Relaxed structures: AlSnO3

Films of AlSnO3 were cut with (10-10), (11-20) or (10-11) faces. Each has the bulk's composition, and bare surfaces. Indices refer to the conventional cell of the ordered crystal (P-31m). The in-plane lattice was held at the bulk's, and all atoms relaxed.

AlSnO3 (P-31m), relaxed in HSE06:
{"group": "P-31m", "cell": {"a": 4.963, "c": 6.44}, "sites": [["Al", "2c", "1/3", "2/3", 0], ["O", "6k", 0, 0.3628, 0.1614], ["Sn", "2e", 0, 0, 0.2837]]}

AlSnO3 (P-31m), relaxed in r2SCAN+D3(BJ)-ATM:
{"group": "P-31m", "cell": {"a": 4.959, "c": 6.438}, "sites": [["Al", "2c", "1/3", "2/3", 0], ["O", "6k", 0, 0.364, 0.1616], ["Sn", "2e", 0, 0, 0.2844]]}

The (10-10) surface of AlSnO3 (P-31m), 8.6 Å film, relaxed in HSE06:
20
Lattice="4.9634 0 0 0 6.4403 0 0 0 20.4704" pbc="T T F"
O 1.322 1.058 6.437
O 3.641 5.382 6.437
Al 0 0 6.904
Sn 2.313 1.814 7.948
Sn 2.651 4.627 7.948
O 4.15 1.046 8.113
O 0.813 5.395 8.113
Al 0 0 9.606
O 1.543 1.051 9.608
O 3.42 5.39 9.608
Al 2.482 0 10.865
O 4.025 1.051 10.862
O 0.938 5.39 10.862
O 1.669 1.046 12.357
O 3.295 5.395 12.357
Sn 4.794 1.814 12.522
Sn 0.169 4.627 12.522
Al 2.482 0 13.567
O 3.804 1.058 14.033
O 1.16 5.382 14.033

The (10-10) surface of AlSnO3 (P-31m), 8.6 Å film, relaxed in PBEsol:
20
Lattice="4.9853 0 0 0 6.4329 0 0 0 20.4704" pbc="T T F"
O 1.339 1.045 6.399
O 3.646 5.388 6.399
Al 0 0 6.887
Sn 2.32 1.803 7.933
Sn 2.665 4.63 7.933
O 4.186 1.06 8.109
O 0.799 5.373 8.109
Al 0 0 9.6
O 1.548 1.054 9.614
O 3.437 5.378 9.614
Al 2.493 0 10.87
O 4.04 1.054 10.856
O 0.945 5.378 10.856
O 1.694 1.06 12.361
O 3.292 5.373 12.361
Sn 4.812 1.803 12.537
Sn 0.173 4.63 12.537
Al 2.493 0 13.583
O 3.832 1.045 14.072
O 1.153 5.388 14.072

The (10-10) surface of AlSnO3 (P-31m), 8.6 Å film, relaxed in r2SCAN:
20
Lattice="4.9686 0 0 0 6.4584 0 0 0 20.4704" pbc="T T F"
O 1.33 1.05 6.425
O 3.639 5.408 6.425
Al 0 0 6.897
Sn 2.316 1.817 7.944
Sn 2.652 4.642 7.944
O 4.164 1.05 8.113
O 0.805 5.409 8.113
Al 0 0 9.603
O 1.545 1.05 9.611
O 3.423 5.408 9.611
Al 2.484 0 10.868
O 4.03 1.05 10.859
O 0.939 5.408 10.859
O 1.679 1.05 12.358
O 3.289 5.409 12.358
Sn 4.8 1.817 12.526
Sn 0.168 4.642 12.526
Al 2.484 0 13.574
O 3.814 1.05 14.045
O 1.154 5.408 14.045

The (10-10) surface of AlSnO3 (P-31m), 8.6 Å film, relaxed in r2SCAN+D3(BJ)-ATM:
20
Lattice="4.9592 0 0 0 6.4377 0 0 0 20.4704" pbc="T T F"
O 1.329 1.049 6.426
O 3.63 5.389 6.426
Al 0 0 6.898
Sn 2.311 1.814 7.948
Sn 2.648 4.624 7.948
O 4.157 1.048 8.115
O 0.802 5.389 8.115
Al 0 0 9.602
O 1.542 1.051 9.614
O 3.418 5.387 9.614
Al 2.48 0 10.868
O 4.021 1.051 10.856
O 0.938 5.387 10.856
O 1.678 1.048 12.355
O 3.282 5.389 12.355
Sn 4.79 1.814 12.522
Sn 0.169 4.624 12.522
Al 2.48 0 13.573
O 3.809 1.049 14.045
O 1.15 5.389 14.045

The (10-11) surface of AlSnO3 (P-31m), 10.8 Å film, relaxed in HSE06:
30
Lattice="4.9634 0 0 -2.4817 7.743 0 0 0 22.5903" pbc="T T F"
O 0.431 7.301 6.296
O 3.548 2.286 6.968
Al 2.28 1.03 7.121
O 0.638 0.28 7.55
O 1.249 2.564 7.517
Sn 1.784 6.6 7.452
Al -0.204 1.836 8.227
Sn 2.487 3.835 8.319
O 3.263 0.481 8.771
O -0.742 3.387 9.086
O 0.621 1.548 10.032
O 1.612 4.107 10.166
Sn 2.395 0.896 10.544
Al 0.006 3.227 10.756
O -0.878 4.84 11.23
O 3.36 2.374 11.36
Al 2.476 3.987 11.835
Sn 0.086 6.317 12.046
O 0.87 3.107 12.425
O 1.86 5.666 12.559
O 3.224 3.827 13.504
O -0.781 6.733 13.819
Sn -0.005 3.379 14.272
Al 2.686 5.378 14.363
O 1.843 6.933 15.041
Sn 0.697 0.613 15.138
O 1.232 4.65 15.073
Al 0.201 6.183 15.469
O -1.066 4.928 15.622
O -0.431 7.656 16.295

The (10-11) surface of AlSnO3 (P-31m), 10.8 Å film, relaxed in PBEsol:
30
Lattice="4.9853 0 0 -2.4926 7.7474 0 0 0 22.5903" pbc="T T F"
O 0.417 7.279 6.272
O 3.549 2.272 6.952
Al 2.272 1.003 7.112
O 1.226 2.536 7.482
Sn 1.765 6.567 7.453
O 0.629 0.25 7.55
Al -0.222 1.805 8.229
Sn 2.491 3.8 8.299
O 3.27 0.471 8.76
O -0.743 3.37 9.083
O 0.603 1.534 10.035
O 1.613 4.101 10.162
Sn 2.399 0.901 10.549
Al 0.005 3.223 10.758
O -0.889 4.844 11.204
O 3.382 2.373 11.386
Al 2.488 3.994 11.832
Sn 0.094 6.317 12.041
O 0.879 3.117 12.428
O 1.89 5.684 12.555
O 3.236 3.848 13.507
O -0.777 6.747 13.831
Sn 0.002 3.418 14.292
Al 2.715 5.413 14.361
O 1.864 6.968 15.04
Sn 0.727 0.651 15.137
O 1.267 4.682 15.109
Al 0.221 6.214 15.478
O -1.057 4.946 15.638
O -0.417 7.686 16.319

The (10-11) surface of AlSnO3 (P-31m), 10.8 Å film, relaxed in r2SCAN:
30
Lattice="4.9686 0 0 -2.4843 7.7605 0 0 0 22.5903" pbc="T T F"
O 0.426 7.328 6.281
O 3.549 2.292 6.956
Al 2.273 1.038 7.111
O 0.633 0.285 7.544
O 1.241 2.567 7.511
Sn 1.771 6.617 7.454
Al -0.212 1.837 8.225
Sn 2.489 3.844 8.308
O 3.261 0.496 8.761
O -0.744 3.386 9.087
O 0.611 1.551 10.031
O 1.611 4.113 10.167
Sn 2.394 0.902 10.548
Al 0.005 3.233 10.756
O -0.881 4.847 11.221
O 3.366 2.383 11.369
Al 2.479 3.997 11.834
Sn 0.091 6.328 12.042
O 0.873 3.117 12.423
O 1.873 5.679 12.56
O 3.228 3.844 13.503
O -0.777 6.734 13.83
Sn -0.005 3.386 14.283
Al 2.697 5.393 14.365
O 1.851 6.945 15.047
Sn 0.713 0.613 15.136
O 1.243 4.663 15.08
Al 0.212 6.192 15.479
O -1.065 4.938 15.635
O -0.426 7.663 16.31

The (10-11) surface of AlSnO3 (P-31m), 10.8 Å film, relaxed in r2SCAN+D3(BJ)-ATM:
30
Lattice="4.9592 0 0 -2.4796 7.7388 0 0 0 22.5903" pbc="T T F"
O 0.42 7.296 6.289
O 3.542 2.281 6.959
Al 2.265 1.03 7.115
O 1.236 2.557 7.514
Sn 1.762 6.591 7.468
O 0.631 0.275 7.556
Al -0.214 1.827 8.23
Sn 2.483 3.835 8.31
O 3.255 0.487 8.765
O -0.742 3.378 9.09
O 0.607 1.542 10.034
O 1.607 4.105 10.168
Sn 2.388 0.896 10.551
Al 0.005 3.223 10.757
O -0.88 4.836 11.22
O 3.36 2.374 11.371
Al 2.474 3.986 11.833
Sn 0.092 6.313 12.039
O 0.873 3.105 12.422
O 1.873 5.668 12.556
O 3.222 3.832 13.501
O -0.775 6.722 13.825
Sn -0.004 3.375 14.28
Al 2.693 5.383 14.36
O 1.848 6.935 15.035
Sn 0.718 0.619 15.122
O 1.243 4.652 15.076
Al 0.215 6.18 15.475
O -1.063 4.929 15.631
O -0.42 7.652 16.302
